Relaxed structures: NaInSb

In NaInSb, every Sb atom was replaced by P, As or Bi. Each began in the structure of NaInSb, and the atoms and the lattice relaxed within its symmetry.

NaInSb (P1), relaxed in r2SCAN (VASP):
6
Lattice="4.4816 0.0874 -0.1319 2.1371 5.5129 -0.0481 0.1837 1.5829 7.5894" pbc="T T T"
Na 2.101 2.682 2
Sb 4.306 5.052 2.286
In 2.096 5.963 4.025
In 4.41 3.295 4.662
Sb 2.199 4.084 6.333
Na 4.506 1.687 7.446

NaInSb (P1), relaxed in LDA (SIESTA):
6
Lattice="4.4342 0.0507 -0.0818 2.0715 5.3917 -0.04 0.2485 1.53 7.3661" pbc="T T T"
Na 2.081 2.603 2.009
Sb 4.253 4.906 2.182
In 2.058 5.819 3.9
In 4.368 3.19 4.555
Sb 2.18 3.971 6.199
Na 4.581 1.611 7.268

NaInP (P-1), relaxed in LDA (SIESTA):
{"group": "P-1", "cell": {"a": 4.021, "b": 5.493, "c": 6.766, "alpha": 71.76, "beta": 79.0, "gamma": 76.62}, "sites": [["In", "2i", 0.3498, 0.234, 0.5545], ["Na", "2i", 0.1875, 0.2157, 0.0977], ["P", "2i", 0.2433, 0.6589, 0.232]]}

NaInAs (P-1), relaxed in LDA (SIESTA):
{"group": "P-1", "cell": {"a": 4.137, "b": 5.623, "c": 6.883, "alpha": 72.08, "beta": 77.71, "gamma": 75.38}, "sites": [["As", "2i", 0.2546, 0.6574, 0.2251], ["In", "2i", 0.3537, 0.2324, 0.5543], ["Na", "2i", 0.1649, 0.2115, 0.1099]]}

NaInBi (P1), relaxed in r2SCAN (VASP):
6
Lattice="4.6216 0.0986 -0.1435 2.2087 5.5624 -0.085 0.1883 1.5532 7.6016" pbc="T T T"
Na 2.17 2.687 2.123
Bi 4.442 5.066 2.15
In 2.165 5.983 3.972
In 4.547 3.31 4.621
Bi 2.269 4.074 6.365
Na 4.649 1.717 7.421

NaInBi (P1), relaxed in LDA (SIESTA):
6
Lattice="4.6184 0.0938 -0.1375 2.2023 5.4061 -0.1665 0.1905 1.3922 7.2881" pbc="T T T"
Bi 4.434 4.817 1.872
Na 2.175 2.539 2.119
In 2.157 5.731 3.684
In 4.539 3.17 4.39
Bi 2.264 3.887 6.114
Na 4.652 1.625 7.114

NaInAs (P1), held on the lattice of NaInSb, relaxed in PBEsol (Quantum ESPRESSO):
6
Lattice="4.4813 0.0605 -0.0962 2.1047 5.4488 -0.0483 0.2331 1.5432 7.5082" pbc="T T T"
Na 1.716 2.757 1.878
As 3.947 5.082 2.613
In 6.21 5.979 3.957
In 4.046 3.331 4.813
As 1.827 4.167 6.253
Na 4.057 6.482 6.996

NaInAs (P1), held on the lattice of NaInSb, relaxed in LDA (SIESTA):
6
Lattice="4.4506 0.0356 -0.0643 2.0608 5.3831 -0.0376 0.2731 1.5205 7.3423" pbc="T T T"
Na 1.71 2.718 1.846
As 3.923 5.004 2.547
In 6.169 5.894 3.9
In 4.023 3.258 4.739
As 1.819 4.112 6.156
Na 4.037 6.395 6.859
